Relaxed structures: WMo

In WMo, one W atom in 16 (site 3 of 4) was replaced by V or Zr. All runs used one cell of 32 atoms, in which the atoms and the lattice relaxed.

WMo (Pmm2), relaxed in PBEsol:
{"group": "Pmm2", "cell": {"a": 4.444, "b": 4.445, "c": 6.284}, "sites": [["Mo", "1a", 0, 0, 0.2502], ["Mo", "1b", 0, 0.5, 0.0002], ["Mo", "1b", 0, 0.5, 0.4997], ["Mo", "1c", 0.5, 0, 0.4998], ["W", "1a", 0, 0, 0.7493], ["W", "1c", 0.5, 0, 0.0005], ["W", "1d", 0.5, 0.5, 0.2506], ["W", "1d", 0.5, 0.5, 0.7496]]}

V substituting for W (site 3 of 4) in WMo (Pmm2), 1 in 16, relaxed in PBEsol:
32
Lattice="8.8716 0 0 0 -8.8734 0 -4.4358 -4.4367 -6.2739" pbc="T T T"
W -2.218 -11.103 -6.269
W -2.218 -6.644 -6.269
Mo -4.422 -4.437 -6.266
Mo -0.014 -4.437 -6.266
W -0.007 -11.099 -4.701
W 4.443 -11.099 -4.701
W -2.218 -8.873 -4.703
W 2.218 -8.873 -4.703
W -0.007 -6.647 -4.701
W 4.443 -6.647 -4.701
V -2.218 -4.437 -4.703
W 2.218 -4.437 -4.702
Mo 0 -8.873 -3.135
Mo 4.436 -8.873 -3.135
Mo 2.218 -6.656 -3.136
Mo -2.218 -6.642 -3.145
Mo -0.012 -4.437 -3.142
Mo 4.447 -4.437 -3.142
Mo -2.218 -2.232 -3.145
Mo 2.218 -2.218 -3.136
W 2.218 -8.873 -1.562
W 6.654 -8.873 -1.573
Mo 0 -6.655 -1.57
Mo 4.436 -6.655 -1.57
W 2.218 -4.437 -1.572
W 6.654 -4.437 -1.583
Mo 0 -2.219 -1.57
Mo 4.436 -2.219 -1.57
W 6.654 -6.655 -0.004
Mo -0.001 -4.437 -0.001
Mo 4.437 -4.437 -0.001
W 6.654 -2.218 -0.004

Zr substituting for W (site 3 of 4) in WMo (Pmm2), 1 in 16, relaxed in PBEsol:
32
Lattice="8.9049 0 0 0 -8.9154 0 -4.4525 -4.4577 -6.3015" pbc="T T T"
W 2.226 -11.137 -6.299
Mo 0.01 -8.915 -6.296
Mo 4.442 -8.915 -6.296
W 2.226 -6.694 -6.299
W 0.01 -11.132 -4.724
W 4.442 -11.132 -4.724
W -2.226 -8.915 -4.724
W 2.226 -8.915 -4.722
W 0.01 -6.698 -4.724
W 4.442 -6.698 -4.724
Zr -2.226 -4.458 -4.714
W 2.226 -4.458 -4.724
Mo 2.226 -11.135 -3.157
Mo 0.008 -8.915 -3.155
Mo 4.444 -8.915 -3.155
Mo 2.226 -6.696 -3.157
Mo 6.679 -11.112 -3.126
Mo 6.679 -6.719 -3.126
Mo 0.033 -4.458 -3.125
Mo 4.42 -4.458 -3.125
W 2.226 -8.915 -1.592
W 6.679 -8.915 -1.578
Mo 0 -6.686 -1.578
Mo 4.453 -6.686 -1.578
W 2.226 -4.458 -1.582
W 6.679 -4.458 -1.561
Mo 0 -2.229 -1.578
Mo 4.453 -2.229 -1.578
Mo 4.481 -8.915 -0.024
Mo 8.876 -8.915 -0.024
W 2.226 -6.651 -0.029
W 2.226 -2.264 -0.029
